Relaxed structures: AgIn3Sn2S8

In AgIn3Sn2S8, one Sn atom in 4 (6-fold site) was replaced by P, Pb or Bi. All runs used one cell of 28 atoms, in which the atoms and the lattice relaxed.

AgIn3Sn2S8 (R3m), relaxed in r2SCAN:
{"group": "R3m", "cell": {"a": 7.978, "c": 18.17}, "sites": [["Ag", "3a", 0, 0, 0.996], ["In", "9b", 0.0074, 0.5037, 0.8766], ["S", "3a", 0, 0, 0.1345], ["S", "3a", 0, 0, 0.6232], ["S", "9b", 0.047, 0.5235, 0.1264], ["S", "9b", 0.1791, 0.3583, 0.9564], ["Sn", "3a", 0, 0, 0.3707], ["Sn", "3a", 0, 0, 0.7687]]}

AgIn3Sn2S8 (R3m), relaxed in PBEsol:
{"group": "R3m", "cell": {"a": 7.879, "c": 18.256}, "sites": [["Ag", "3a", 0, 0, 0.9978], ["In", "9b", 0.0086, 0.5043, 0.8773], ["S", "3a", 0, 0, 0.1345], ["S", "3a", 0, 0, 0.6196], ["S", "9b", 0.0419, 0.5209, 0.1275], ["S", "9b", 0.1764, 0.3528, 0.9568], ["Sn", "3a", 0, 0, 0.3706], ["Sn", "3a", 0, 0, 0.7638]]}

P substituting for Sn (6-fold site) in AgIn3Sn2S8 (R3m), 1 in 4, relaxed in r2SCAN:
28
Lattice="-7.7265 0 0 3.8632 -6.6913 0 0 4.4609 12.8757" pbc="T T T"
Ag 0 0 0.08
Sn -3.863 -2.23 0.691
Sn 0 -4.461 1.614
S -2.051 -3.277 2.748
S 2.051 -3.277 2.748
S -3.863 -0.138 2.748
S 0 0 2.659
In -3.863 -4.521 4.099
In -5.847 -1.085 4.099
In -1.88 -1.085 4.099
S -3.863 -2.23 5.643
S 0 -1.945 5.729
S -6.042 0.973 5.729
S -1.685 0.973 5.729
Ag -3.863 2.23 6.522
P 0 0 6.875
Sn -3.863 -2.23 8.146
S -1.877 -1.084 8.843
S 1.877 -1.084 8.843
S 0 2.167 8.843
S -3.863 2.23 9.024
In 0 -2.313 10.425
In -5.724 1.156 10.425
In -2.003 1.156 10.425
S 0 0 11.477
S -3.863 0.135 12.009
S -5.678 3.278 12.009
S -2.049 3.278 12.009

P substituting for Sn (6-fold site) in AgIn3Sn2S8 (R3m), 1 in 4, relaxed in PBEsol:
28
Lattice="-7.6832 0 0 3.8416 -6.6538 0 0 4.4359 12.6068" pbc="T T T"
Ag 0 0 0.044
Sn -3.842 -2.218 0.746
Sn 0 -4.436 1.555
S 0 0 2.578
S -2.056 -3.249 2.659
S 2.056 -3.249 2.659
S -3.842 -0.156 2.659
In -3.842 -4.513 4.039
In -5.829 -1.07 4.039
In -1.854 -1.07 4.039
S -3.842 -2.218 5.491
S 0 -1.966 5.646
S -5.981 0.983 5.646
S -1.702 0.983 5.646
Ag -3.842 2.218 6.328
P 0 0 6.847
Sn -3.842 -2.218 7.969
S -1.82 -1.051 8.607
S 1.82 -1.051 8.607
S 0 2.101 8.607
S -3.842 2.218 8.802
In 0 -2.309 10.216
In -5.683 1.155 10.216
In -2 1.155 10.216
S 0 0 11.274
S -3.842 0.114 11.768
S -5.664 3.27 11.768
S -2.019 3.27 11.768

Pb substituting for Sn (6-fold site) in AgIn3Sn2S8 (R3m), 1 in 4, relaxed in r2SCAN:
28
Lattice="-7.8234 0 0 3.9117 -6.7753 0 0 4.5169 12.8036" pbc="T T T"
Ag 0 0 0.024
Sn -3.912 -2.258 0.83
Sn 0 -4.517 1.548
S -2.206 -3.243 2.528
S 2.206 -3.243 2.528
S -3.912 -0.289 2.528
S 0 0 2.544
In -3.912 -4.636 4.034
In -5.97 -1.07 4.034
In -1.853 -1.07 4.034
S 0 -2.218 5.371
S -5.903 1.109 5.371
S -1.921 1.109 5.371
S -3.912 -2.258 5.619
Ag -3.912 2.258 6.442
Pb 0 0 7.089
Sn -3.912 -2.258 8.073
S -3.912 2.258 8.996
S -1.994 -1.151 9.057
S 1.994 -1.151 9.057
S 0 2.302 9.057
In 0 -2.391 10.47
In -5.753 1.196 10.47
In -2.071 1.196 10.47
S 0 0 11.491
S -3.912 0.2 12.074
S -5.694 3.288 12.074
S -2.129 3.288 12.074

Pb substituting for Sn (6-fold site) in AgIn3Sn2S8 (R3m), 1 in 4, relaxed in PBEsol:
28
Lattice="-7.7709 0 0 3.8854 -6.7298 0 0 4.4865 12.6827" pbc="T T T"
Ag 0 0 0.035
Sn -3.885 -2.243 0.814
Sn 0 -4.487 1.525
S -2.182 -3.227 2.504
S 2.182 -3.227 2.504
S -3.885 -0.276 2.504
S 0 0 2.519
In -3.885 -4.599 4.008
In -5.926 -1.065 4.008
In -1.845 -1.065 4.008
S 0 -2.219 5.341
S -5.85 1.109 5.341
S -1.921 1.109 5.341
S -3.885 -2.243 5.523
Ag -3.885 2.243 6.363
Pb 0 0 7.04
Sn -3.885 -2.243 7.99
S -3.885 2.243 8.875
S -1.963 -1.134 8.976
S 1.963 -1.134 8.976
S 0 2.267 8.976
In 0 -2.381 10.365
In -5.709 1.19 10.365
In -2.062 1.19 10.365
S 0 0 11.4
S -3.885 0.172 11.953
S -5.679 3.279 11.953
S -2.092 3.279 11.953

Bi substituting for Sn (6-fold site) in AgIn3Sn2S8 (R3m), 1 in 4, relaxed in r2SCAN:
28
Lattice="-7.7645 0 0 3.8823 -6.7243 0 0 4.4829 13.0376" pbc="T T T"
Ag 0 0 0.074
Sn -3.882 -2.241 0.694
Sn 0 -4.483 1.653
S -2.077 -3.284 2.357
S 2.077 -3.284 2.357
S -3.882 -0.157 2.357
S 0 0 2.62
In -3.882 -4.565 4.049
In -5.894 -1.08 4.049
In -1.87 -1.08 4.049
S -3.882 -2.241 5.122
S 0 -2.156 5.54
S -5.897 1.078 5.54
S -1.867 1.078 5.54
Ag -3.882 2.241 6.697
Bi 0 0 7.242
Sn -3.882 -2.241 8.233
S -3.882 2.241 9.239
S -1.819 -1.05 9.348
S 1.819 -1.05 9.348
S 0 2.101 9.348
In 0 -2.326 10.72
In -5.751 1.163 10.72
In -2.014 1.163 10.72
S 0 0 12.222
S -3.882 0.159 12.256
S -5.686 3.283 12.256
S -2.079 3.283 12.256

Bi substituting for Sn (6-fold site) in AgIn3Sn2S8 (R3m), 1 in 4, relaxed in PBEsol:
28
Lattice="-7.7296 0 0 3.8648 -6.694 0 0 4.4627 12.8518" pbc="T T T"
Ag 0 0 0.07
Sn -3.865 -2.231 0.696
Sn 0 -4.463 1.641
S -2.088 -3.257 2.353
S 2.088 -3.257 2.353
S -3.865 -0.18 2.353
S 0 0 2.569
In -3.865 -4.547 4.008
In -5.87 -1.073 4.008
In -1.859 -1.073 4.008
S -3.865 -2.231 5.114
S 0 -2.167 5.474
S -5.853 1.083 5.474
S -1.877 1.083 5.474
Ag -3.865 2.231 6.562
Bi 0 0 7.172
Sn -3.865 -2.231 8.064
S -3.865 2.231 9.073
S -1.81 -1.045 9.185
S 1.81 -1.045 9.185
S 0 2.09 9.185
In 0 -2.318 10.557
In -5.723 1.159 10.557
In -2.007 1.159 10.557
S 0 0 12.01
S -3.865 0.138 12.082
S -5.678 3.278 12.082
S -2.052 3.278 12.082
